Monoclinic LaAuS2 from first principles

The starting structure is a calculated one from the Alexandria database (agm003138020).

r2SCAN: meta-GGA DFT (our DFT code), gave the structure
G0W0@r2SCAN: many-body GW (VASP), at the r2SCAN geometry
PBEsol: plane-wave DFT (our DFT code), relaxed for itself

Computing times, on virtual CPUs of a shared AMD EPYC server
Method | k-points | One run
r2SCAN (our DFT code) | 8×8×5 | 41 s on 1 CPU
PBEsol (our DFT code) | 8×8×5 | 34 s on 1 CPU
r2SCAN+D4 (our DFT code) | 8×8×5 | 24 s on 1 CPU
v2-sregTM (VASP) | 8×8×5 | not given
HSE06 (VASP) | 5×5×3 | not given
DD-PBE0 (our DFT code) | 5×5×3 | 37 s on 1 CPU
G0W0@r2SCAN (VASP) | 4×4×2 | not given
QSGW (VASP) | 4×4×2 | not given
RPA@r2SCAN (VASP) | n/a | not given
One run is the wall time to compute the 4-atom cell from scratch, at fixed geometry with those k-points, plus any analysis of its bands, orbitals and charges, which differs between methods. One run of DD-PBE0 (our DFT code) leaves out the run for its permittivity. The RPA's time for a cell covers about twenty starts of its program, on the primitive cell and several k-meshes, which count as one run.

The G0W0@r2SCAN gap is rough, as its basis and k-mesh aren't fully converged. The formation energy's elemental references include the S8 molecule.

data_LaAuS2
_symmetry_space_group_name_H-M 'C2/m'
_symmetry_Int_Tables_number 12
_cell_length_a 7.546
_cell_length_b 4.602
_cell_length_c 7.145
_cell_angle_alpha 90
_cell_angle_beta 113.1
_cell_angle_gamma 90
loop_
_atom_site_label
_atom_site_fract_x
_atom_site_fract_y
_atom_site_fract_z
S1 0.7303 0 0.2037
La1 0 0 0
Au1 0 0 0.5

Property | r2SCAN | G0W0@r2SCAN | PBEsol
Band gap (eV) | 1.88 | 2.69 | 1.36
Formation energy (eV/atom) | −1.560 | n/a | −1.318
Volume per atom (Å³) | 28.53 | n/a | 27.12
Mean static permittivity | 12.5 | n/a | 14.2
Bulk modulus (GPa) | n/a | n/a | 40
Harmonic-mean electron mass (m_e) | 0.452 | n/a | 0.393

In r2SCAN the gap is nearly direct; the valence edge is mainly S p and Au d; the conduction edge is mainly La d and Au s. QSGW tends to overestimate gaps. The self-consistent QSGW in the program VASP gives a band gap of 3.23 eV.

At 0 K, r2SCAN finds no imaginary vibration at the zone centre, though the machine-learned potential MACE-MPA-0 finds almost no stiffness against one strain. The RPA's numerical error is about 5 meV per atom in a crystal with a clear gap and 15 in one without, or at times three times that, so it doesn't resolve smaller differences. In RPA@r2SCAN (VASP), at the r2SCAN geometry, this crystal's formation energy from the elements is −1.476 eV/atom.